Computed properties of HfV3O8 (P2/m)

HfV3O8 was derived from HfTi3O8 (P2/m; itself made from TiO2 by substitution) by replacing Ti by V.

GPAW relaxed the cell in PBE, with GPAW's PBE PAW data sets, plane waves to 800 eV, Gaussian smearing of 0.1 eV. That geometry also served for PBEsol+U (VASP; U = 3 eV on Ti d, U = 4 eV on V d) and SCAN (VASP). A copy was also relaxed with the machine-learned potential PET-OMat-S.

Computing times, on virtual CPUs of a shared server
Method | k-points | One run
PBE (GPAW) | 6×10×3 | 3.8 min on 8 CPUs
PBEsol+U (VASP) | 6×10×3 | not given
SCAN (VASP) | 6×10×3 | not given
PET-OMat-S | n/a | under 1 s on 1 CPU
One run is the wall time to compute the 12-atom cell from scratch, at fixed geometry with those k-points, plus any analysis of its bands, orbitals and charges, which differs between methods.

The density of states is a broadened average over interpolated bands, and can be 20% or more from the value at the Fermi level itself. The spins were started parallel, and another order may lie lower.

Property | Method and value
Band gap (eV) | PBE gives 0.00, PBEsol+U gives 1.10, SCAN gives 0.00
Formation energy (eV/atom) | PBE gives −2.511
Spin moment per atom (μB) | PBE gives 0.25, PBEsol+U gives 0.25, SCAN gives 0.25
Volume per atom (Å³) | PBE gives 10.81, PET-OMat-S gives 10.93
Bulk modulus (GPa) | PET-OMat-S gives 217
Density of states within 0.4 eV of E_F (states/eV per atom) | PBE gives 0.52, SCAN gives 0.31

It has no band gap in PBE, and the states at the Fermi level are mainly V d. Local-orbital LDA in the program SIESTA disagrees on the formation energy, giving −3.149 eV/atom.

At 0 K, PET-OMat-S finds no imaginary vibration in a supercell of 48 atoms.

The crystal is monoclinic (P2/m). Its primitive cell in extended XYZ format, in Å:
12
Lattice="0 4.6528 -0.0067 2.9817 0 0 0 0.0363 -9.353" pbc="T T T"
O 1.491 3.207 -3.137
O 0 3.717 -0.905
O 0 1.002 -3.675
O 1.491 1.397 -1.361
O 1.491 3.292 -7.999
O 0 3.687 -5.685
O 0 0.972 -8.455
O 1.491 1.482 -6.223
V 0 2.357 -2.221
V 1.491 0 0
V 0 2.332 -7.139
Hf 1.491 0.018 -4.676